Crystal record: In2Pb (Fm-3m)

This crystal was derived from Mg2Pb (Fm-3m) by replacing Mg by In.

Structure relaxed by PBEsol in the program VASP. Relaxed separately: the machine-learned potential PET-MAD-S 1.6.

Computing times, on virtual CPUs of a shared server
Method | k-points | One run
PBEsol (VASP) | 10×10×10 | not given
SCAN (GPAW) | 10×10×10 | 2 min on 2 CPUs
PET-MAD-S 1.6 | n/a | under 1 s on 1 CPU
One run is the wall time to compute the 3-atom cell from scratch, at fixed geometry with those k-points, plus any analysis of its bands, orbitals and charges, which differs between methods.

A machine-learned potential finds that this structure, once disturbed, distorts and gains at least 95 meV per atom. The plasma energy is the unscreened one, from the bands' slopes on the Fermi surface, which was sampled on a fine grid of its own, and not on the k-mesh. It is not the plasmon's energy, which is shifted by transitions between bands. Among metals that have been measured, Drude fits to optical data mostly come within 10% of such values for simple and noble metals. They are up to about 40% lower for transition metals and their compounds, and lower still for strongly correlated ones. Spin-orbit coupling can matter with Pb: in tests on metals with 5d elements, it lowered the plasma energy by 5% typically and 17% at most. The product ρλ of resistivity and mean free path follows from the Fermi surface alone, which was sampled on a fine grid of its own, and not on the k-mesh. It assumes one mean free path λ for all electrons, and gives neither ρ nor λ by itself. The smaller it is, the less resistivity a thin film's or wire's surfaces add. As a guide to real films it is rough: among metals that have been measured, fits to resistivity against thickness match it for some, and are larger for most, at times tenfold. Spin-orbit coupling can matter with Pb: in tests on W and Pt, it raised ρλ by 10 to 25%.

The crystal is cubic (Fm-3m). Its primitive cell in POSCAR format:
In2Pb
1.0
0 3.6251 3.6251
3.6251 0 3.6251
3.6251 3.6251 0
In Pb
2 1
Direct
0.75 0.75 0.75
0.25 0.25 0.25
0 0 0

At 0 K, PBEsol finds almost no stiffness against one strain. In PBEsol it is unstable against its elements.

Method | Formation energy (eV/atom) | Volume per atom (Å³) | Drude plasma energy (mean over directions), in eV | Resistivity times mean free path, ρλ (mean over directions), in 10⁻¹⁶ Ω m²
PBEsol | 0.148 | 31.76 | 4.77 | 21.8
PET-MAD-S 1.6 | 0.100 | 33.03 | n/a | n/a

It has no band gap in PBEsol, and the states at the Fermi level are mainly In p, Pb p and In s.